Relaxed structures: Hf2NbMoC4

In Hf2NbMoC4, every Hf atom was replaced by Ti, Zr or Ta. Each began in the structure of Hf2NbMoC4, and the atoms and the lattice relaxed within its symmetry.

Zr2NbMoC4 (R3m), relaxed in PBE (VASP):
{"group": "R3m", "cell": {"a": 3.234, "c": 31.416}, "sites": [["C", "3a", 0, 0, 0.2515], ["C", "3a", 0, 0, 0.5042], ["C", "3a", 0, 0, 0.7494], ["C", "3a", 0, 0, 0.9949], ["Mo", "3a", 0, 0, 0.6228], ["Nb", "3a", 0, 0, 0.8787], ["Zr", "3a", 0, 0, 0.1264], ["Zr", "3a", 0, 0, 0.3721]]}

Ta2NbMoC4 (R3m), held on the lattice of Hf2NbMoC4, relaxed in PBE (VASP):
{"group": "R3m", "cell": {"a": 3.215, "c": 31.181}, "sites": [["C", "3a", 0, 0, 0.0006], ["C", "3a", 0, 0, 0.2509], ["C", "3a", 0, 0, 0.4999], ["C", "3a", 0, 0, 0.7487], ["Mo", "3a", 0, 0, 0.3738], ["Nb", "3a", 0, 0, 0.1251], ["Ta", "3a", 0, 0, 0.627], ["Ta", "3a", 0, 0, 0.8742]]}
